Computed properties of Zr5S4Se6 (P3m1)

Zr5S4Se6 was derived from Sn5S4Se6 (P3m1; itself made from SnSe2 by substitution) by replacing Sn by Zr.

We optimised the atoms and lattice with plane-wave r2SCAN+D3(BJ) in VASP, keeping the symmetry. We then ran the hybrid HSE06+D3(BJ) (VASP) on the result. For comparison we relaxed it with rev-vdW-DF2 (VASP).

Computing times, on virtual CPUs of a shared Intel Xeon server
Method | k-points | One run
r2SCAN+D3(BJ) (VASP) | 9×9×1 | not given
r2SCAN+D3(BJ) (GPAW) | 9×9×1 | 23 min on 8 CPUs
rev-vdW-DF2 (VASP) | 9×9×1 | not given
r2SCAN+rVV10 (VASP) | 9×9×1 | not given
MS0 (VASP) | 9×9×1 | not given
LC-ωPBE (VASP) | 5×5×1 | not given
HSE06+D3(BJ) (VASP) | 10×10×1 | not given
One run is the wall time to compute the 15-atom cell from scratch, at fixed geometry with those k-points, plus any analysis of its bands, orbitals and charges, which differs between methods. HSE06+D3(BJ) (VASP) takes its exact exchange from every second k-point along each axis.

The formation energy's elemental references include the S8 molecule.

The crystal is trigonal (P3m1). Its primitive cell in fractional coordinates:
a, b, c = 3.739, 3.739, 30.216 Å; α, β, γ = 90°, 90°, 120°
S 0.3333 0.6667 0.25
S 0.3333 0.6667 0.4487
S 0.3333 0.6667 0.6473
S 0.6667 0.3333 0.9512
Se 0.6667 0.3333 0.1509
Se 0.3333 0.6667 0.0503
Se 0.6667 0.3333 0.3496
Se 0.6667 0.3333 0.5482
Se 0.6667 0.3333 0.7467
Se 0.3333 0.6667 0.8518
Zr 0 0 0.997
Zr 0 0 0.2043
Zr 0 0 0.403
Zr 0 0 0.6016
Zr 0 0 0.7993

Property | Method and value
Band gap (eV) | r2SCAN+D3(BJ) gives 0.63, HSE06+D3(BJ) gives 1.03, rev-vdW-DF2 gives 0.19
Formation energy (eV/atom) | r2SCAN+D3(BJ) gives −1.693, rev-vdW-DF2 gives −1.504
Volume per atom (Å³) | r2SCAN+D3(BJ) gives 24.39, rev-vdW-DF2 gives 24.04
Harmonic-mean electron mass (m_e) | r2SCAN+D3(BJ) gives 0.581

In r2SCAN+D3(BJ) the gap is indirect; the valence edge is mainly Se p; the conduction edge is mainly Zr d. LC-ωPBE typically makes a semiconductor's gap 4.5 eV too wide. The hybrid LC-ωPBE in the program VASP disagrees on the band gap, giving 5.47 eV.